Relaxed structures: Ge3SiC4

A uniaxial stress strained Ge3SiC4 along [11-20]. Positive strain is tensile. The atoms and the rest of the lattice relaxed, so that the only stress is the imposed one.

Ge3SiC4 (P-6m2), -2% uniaxial strain along [11-20], relaxed in r2SCAN+rVV10 (VASP):
{"group": "Amm2", "cell": {"a": 13.777, "b": 3.12, "c": 5.551}, "sites": [["C", "2a", 0, 0, 0.678], ["C", "2b", 0.5, 0, 0.6722], ["C", "4c", 0.254, 0, 0.9945], ["Ge", "2a", 0, 0, 0.0083], ["Ge", "4c", 0.2541, 0, 0.3246], ["Si", "2b", 0.5, 0, 0.0034]]}

Ge3SiC4 (P-6m2), -2% uniaxial strain along [11-20], relaxed in rev-vdW-DF2 (VASP):
{"group": "Amm2", "cell": {"a": 13.73, "b": 3.137, "c": 5.582}, "sites": [["C", "2a", 0, 0, 0.6772], ["C", "2b", 0.5, 0, 0.6723], ["C", "4c", 0.2556, 0, 0.9948], ["Ge", "2a", 0, 0, 0.0076], ["Ge", "4c", 0.2557, 0, 0.325], ["Si", "2b", 0.5, 0, 0.0035]]}

Ge3SiC4 (P-6m2), -1% uniaxial strain along [11-20], relaxed in r2SCAN+rVV10 (VASP):
{"group": "Amm2", "cell": {"a": 13.773, "b": 3.152, "c": 5.532}, "sites": [["C", "2a", 0, 0, 0.6694], ["C", "2b", 0.5, 0, 0.6702], ["C", "4c", 0.2538, 0, 0.9983], ["Ge", "2a", 0, 0, 0.0013], ["Ge", "4c", 0.254, 0, 0.33], ["Si", "2b", 0.5, 0, 0.0025]]}

Ge3SiC4 (P-6m2), -1% uniaxial strain along [11-20], relaxed in rev-vdW-DF2 (VASP):
{"group": "Amm2", "cell": {"a": 13.724, "b": 3.169, "c": 5.563}, "sites": [["C", "2a", 0, 0, 0.6708], ["C", "2b", 0.5, 0, 0.6708], ["C", "4c", 0.2554, 0, 0.9973], ["Ge", "2a", 0, 0, 0.0026], ["Ge", "4c", 0.2555, 0, 0.3291], ["Si", "2b", 0.5, 0, 0.0031]]}

Ge3SiC4 (P-6m2), +1% uniaxial strain along [11-20], relaxed in r2SCAN+rVV10 (VASP):
{"group": "Amm2", "cell": {"a": 13.756, "b": 3.215, "c": 5.496}, "sites": [["C", "2a", 0, 0, 0.338], ["C", "2b", 0.5, 0, 0.3369], ["C", "4c", 0.2538, 0, 0.9972], ["Ge", "2a", 0, 0, 0.0032], ["Ge", "4c", 0.2539, 0, 0.6624], ["Si", "2b", 0.5, 0, 0.0026]]}

Ge3SiC4 (P-6m2), +1% uniaxial strain along [11-20], relaxed in rev-vdW-DF2 (VASP):
{"group": "Amm2", "cell": {"a": 13.707, "b": 3.233, "c": 5.527}, "sites": [["C", "2a", 0, 0, 0.3386], ["C", "2b", 0.5, 0, 0.3381], ["C", "4c", 0.2553, 0, 0.9964], ["Ge", "2a", 0, 0, 0.0039], ["Ge", "4c", 0.2555, 0, 0.6615], ["Si", "2b", 0.5, 0, 0.0038]]}

Ge3SiC4 (P-6m2), +2% uniaxial strain along [11-20], relaxed in r2SCAN+rVV10 (VASP):
{"group": "Amm2", "cell": {"a": 13.746, "b": 3.247, "c": 5.478}, "sites": [["C", "2a", 0, 0, 0.3414], ["C", "2b", 0.5, 0, 0.3408], ["C", "4c", 0.254, 0, 0.995], ["Ge", "2a", 0, 0, 0.0051], ["Ge", "4c", 0.2541, 0, 0.6586], ["Si", "2b", 0.5, 0, 0.0055]]}

Ge3SiC4 (P-6m2), +2% uniaxial strain along [11-20], relaxed in rev-vdW-DF2 (VASP):
{"group": "Amm2", "cell": {"a": 13.676, "b": 3.265, "c": 5.509}, "sites": [["C", "2a", 0, 0, 0.3438], ["C", "2b", 0.5, 0, 0.3415], ["C", "4c", 0.2553, 0, 0.9934], ["Ge", "2a", 0, 0, 0.0077], ["Ge", "4c", 0.2554, 0, 0.657], ["Si", "2b", 0.5, 0, 0.0062]]}

Ge3SiC4 (P-6m2), +2% uniaxial strain along [11-20], other dimensions held, relaxed in r2SCAN+rVV10 (VASP):
{"group": "Amm2", "cell": {"a": 13.762, "b": 3.247, "c": 5.514}, "sites": [["C", "2a", 0, 0, 0.3399], ["C", "2b", 0.5, 0, 0.3388], ["C", "4c", 0.2539, 0, 0.9959], ["Ge", "2a", 0, 0, 0.0045], ["Ge", "4c", 0.254, 0, 0.6604], ["Si", "2b", 0.5, 0, 0.0041]]}

Ge3SiC4 (P-6m2), +2% uniaxial strain along [11-20], other dimensions held, relaxed in rev-vdW-DF2 (VASP):
{"group": "Amm2", "cell": {"a": 13.718, "b": 3.265, "c": 5.545}, "sites": [["C", "2a", 0, 0, 0.3415], ["C", "2b", 0.5, 0, 0.34], ["C", "4c", 0.2554, 0, 0.9946], ["Ge", "2a", 0, 0, 0.0061], ["Ge", "4c", 0.2555, 0, 0.659], ["Si", "2b", 0.5, 0, 0.0053]]}
